Crystal record: Au5InF8 (R-3m)

This crystal was modelled from Ag5InF8 (C2/m) by replacing Ag by Na, then replacing Na by Au.

VASP relaxed the cell in r2SCAN, with PBE PAW potentials (F, In_d, Au), a 520 eV cutoff, Gaussian smearing of 0.1 eV. A copy was also relaxed with PBEsol (GPAW).

Computing times, on virtual CPUs of a shared Intel Xeon server
Method | k-points | One run
r2SCAN (VASP) | 5×5×5 | not given
r2SCAN (GPAW) | 5×5×5 | 14 min on 8 CPUs
PBEsol (GPAW) | 5×5×5 | 2.5 min on 4 CPUs
SCAN (VASP) | 5×5×5 | not given
MN15-L (VASP) | 5×5×5 | not given
One run is the wall time to compute the 14-atom cell from scratch, at fixed geometry with those k-points, plus any analysis of its bands, orbitals and charges, which differs between methods.

The cell's proportions changed by 53% as it relaxed. A machine-learned potential finds that this structure, once disturbed, distorts and gains at least 213 meV per atom. The density of states is a broadened average over interpolated bands, and can be 20% or more from the value at the Fermi level itself.

The crystal is trigonal (R-3m). Its primitive cell in extended XYZ format, in Å:
14
Lattice="5.0956 -2.9436 0.1719 5.0956 2.9436 0.1719 -3.6472 0 7.2987" pbc="T T T"
F -0.303 0 5.119
F 6.847 0 2.524
F 1.645 0 1.631
F 4.899 0 6.012
F 4.104 -1.585 2.431
F 2.44 1.585 5.211
F 2.44 -1.585 5.211
F 4.104 1.585 2.431
Au 0 0 0
Au 2.548 1.472 0.086
Au 2.548 -1.472 0.086
Au 1.574 0 3.739
Au 4.97 0 3.904
In -1.824 0 3.649

Property | r2SCAN | PBEsol
Formation energy (eV/atom) | −0.979 | −0.744
Volume per atom (Å³) | 15.90 | 15.61
Density of states within 0.4 eV of E_F (states/eV per atom) | 0.67 | 0.69

It has no band gap in r2SCAN, and the states at the Fermi level are mainly Au d. Local-orbital LDA in the program SIESTA disagrees on the volume per atom, giving 14.22 Å³. The machine-learned potential SevenNet-l3i5 has no result, as it relaxes the crystal to another structure.

At 0 K, PBEsol finds a vibration that is very soft or unstable.